Relaxed structures: Ca2Hg3Si

In Ca2Hg3Si, every Hg atom was replaced by Mg, Zn or Cd. Each began in the structure of Ca2Hg3Si, and the atoms and the lattice relaxed within its symmetry.

Ca2Zn3Si (R-3m), held on the lattice of Ca2Hg3Si, relaxed in PBE (VASP):
{"group": "R-3m", "cell": {"a": 5.904, "c": 14.575}, "sites": [["Ca", "6c", 0, 0, 0.1275], ["Si", "3b", 0, 0, 0.5], ["Zn", "9e", 0, 0.5, 0]]}
